PrMnPb (Pnma)

The starting structure is that of NdNiGa (Pnma), with Nd replaced by Pr, Ni replaced by Mn, and Ga replaced by Pb.

Method
VASP relaxed the atoms and the lattice in PBE, with PBE PAW potentials (Mn_pv, Pr_3, Pb_d), a 520 eV cutoff, Gaussian smearing of 0.1 eV and 4×6×3 k-points along the computed cell's own vectors. The spins are collinear and spin–orbit coupling is left out, so no moment has an orbital part. An atom's moment is the part within a sphere round it, so the atoms' moments needn't add up to the cell's. In a test, such moments on V to Ni lay typically 0.2 to 0.4 μB from measured ordered moments. In a test, a search of spin orders like the one below ended with antiparallel spins for three in four known antiferromagnets, and with parallel ones for seven in eight ferromagnets.

Computing times, on virtual CPUs of a shared Intel Xeon server
Method | k-points | Work | Runs | Total CPU time
PBE (VASP) | 4×6×3 | 1 cell of 12 atoms, relaxed | 6 | 8.6 h
A total includes any relaxation, mostly from another method's geometry, and further runs for band edges, spin states, other properties or references, whose cells and meshes can differ.

The 4f electrons of Pr are frozen in the core, as in Pr³⁺, so no computed moment includes theirs. By Hund's rules the free ion has 3.2 μB, from spin and orbit together, and a crystal's field can lower that. The PBE formation energy is against the pure elements, each relaxed by the same method, and has no fitted corrections. In a test on known compounds, such values lay typically 0.05 eV per atom from measured enthalpies, and over 0.18 in one case of ten. It doesn't show whether the crystal is stable against other compounds.

Structure
The crystal is orthorhombic, Pnma (No. 62), with a = 7.802 Å, b = 4.812 Å, c = 8.221 Å. These and the sites are of the conventional cell, and the computed one has 12 atoms.

Element | Site | Position | Spin moment in PBE, without the 4f electrons of Pr (μB)
Mn | 4c | 0.1833, 3/4, 0.4181 | 3.72
Pr | 4c | 0.0050, 1/4, 0.1978 | −0.17
Pb | 4c | 0.2000, 1/4, 0.5911 | −0.03

Results
Property | Method and value
Net spin moment of the 12-atom cell, without the 4f electrons of Pr | PBE gives 14.40 μB
Formation energy | PBE gives −0.137 eV/atom
Volume | PBE gives 25.72 Å³ per atom

In PBE the state given has parallel spins, and no gap or one of under 0.1 eV. Its spins started with sizes of 4 μB on Mn. The crystal was first relaxed from a start with parallel spins, and two other patterns of signs were then tried at that geometry. The first state is the one given. The nearest other had antiparallel spins that cancel, and lay 8 meV per atom of Mn above it. So small a difference leaves the true order open. The relaxation kept the symmetry of the atoms and their starting spins. Any distortions of under 0.02 Å were then averaged out.